Relaxed structures: Mg2SiO4

In Mg2SiO4, every Si atom was replaced by Ti, Ge or Sn. Each began in the structure of Mg2SiO4, and the atoms and the lattice relaxed within its symmetry.

Mg2SiO4 (Fd-3m), relaxed in LDA (GPAW):
{"group": "Fd-3m", "origin": 2, "cell": {"a": 8.009}, "sites": [["Mg", "16c", 0, 0, 0], ["O", "32e", 0.0048, 0.0048, 0.7452], ["Si", "8b", 0.125, 0.125, 0.625]]}

Mg2SiO4 (Fd-3m), relaxed in TPSS (VASP):
{"group": "Fd-3m", "origin": 2, "cell": {"a": 8.106}, "sites": [["Mg", "16c", 0, 0, 0], ["O", "32e", 0.0057, 0.0057, 0.7443], ["Si", "8b", 0.125, 0.125, 0.625]]}

Mg2TiO4 (Fd-3m), relaxed in LDA (GPAW):
{"group": "Fd-3m", "origin": 2, "cell": {"a": 8.292}, "sites": [["Mg", "16c", 0, 0, 0], ["O", "32e", 0.0021, 0.0021, 0.2479], ["Ti", "8b", 0.125, 0.125, 0.625]]}

Mg2TiO4 (Fd-3m), relaxed in TPSS (VASP):
{"group": "Fd-3m", "origin": 2, "cell": {"a": 8.43}, "sites": [["Mg", "16c", 0, 0, 0], ["O", "32e", 0.0021, 0.0021, 0.2479], ["Ti", "8b", 0.125, 0.125, 0.625]]}

Mg2GeO4 (Fd-3m), relaxed in LDA (GPAW):
{"group": "Fd-3m", "origin": 2, "cell": {"a": 8.193}, "sites": [["Ge", "8b", 0.125, 0.125, 0.625], ["Mg", "16c", 0, 0, 0], ["O", "32e", 0.0008, 0.0008, 0.2492]]}

Mg2GeO4 (Fd-3m), relaxed in TPSS (VASP):
{"group": "Fd-3m", "origin": 2, "cell": {"a": 8.289}, "sites": [["Ge", "8b", 0.125, 0.125, 0.625], ["Mg", "16c", 0, 0, 0], ["O", "32e", 0.0001, 0.0001, 0.2499]]}

Mg2SnO4 (Fd-3m), relaxed in LDA (GPAW):
{"group": "Fd-3m", "origin": 2, "cell": {"a": 8.477}, "sites": [["Mg", "16c", 0, 0, 0], ["O", "32e", 0.0078, 0.0078, 0.2422], ["Sn", "8b", 0.125, 0.125, 0.625]]}

Mg2SnO4 (Fd-3m), relaxed in TPSS (VASP):
{"group": "Fd-3m", "origin": 2, "cell": {"a": 8.635}, "sites": [["Mg", "16c", 0, 0, 0], ["O", "32e", 0.0084, 0.0084, 0.2416], ["Sn", "8b", 0.125, 0.125, 0.625]]}

Mg2GeO4 (Fd-3m), held on the lattice of Mg2SiO4, relaxed in PBEsol (VASP):
{"group": "Fd-3m", "origin": 2, "cell": {"a": 8.077}, "sites": [["Ge", "8b", 0.125, 0.125, 0.625], ["Mg", "16c", 0, 0, 0], ["O", "32e", 0.0009, 0.0009, 0.2491]]}

Mg2GeO4 (Fd-3m), held on the lattice of Mg2SiO4, relaxed in LDA (GPAW):
{"group": "Fd-3m", "origin": 2, "cell": {"a": 8.009}, "sites": [["Ge", "8b", 0.125, 0.125, 0.625], ["Mg", "16c", 0, 0, 0], ["O", "32e", 0.0017, 0.0017, 0.2483]]}

Mg2GeO4 (Fd-3m), held on the lattice of Mg2SiO4, relaxed in TPSS (VASP):
{"group": "Fd-3m", "origin": 2, "cell": {"a": 8.106}, "sites": [["Ge", "8b", 0.125, 0.125, 0.625], ["Mg", "16c", 0, 0, 0], ["O", "32e", 0.001, 0.001, 0.249]]}
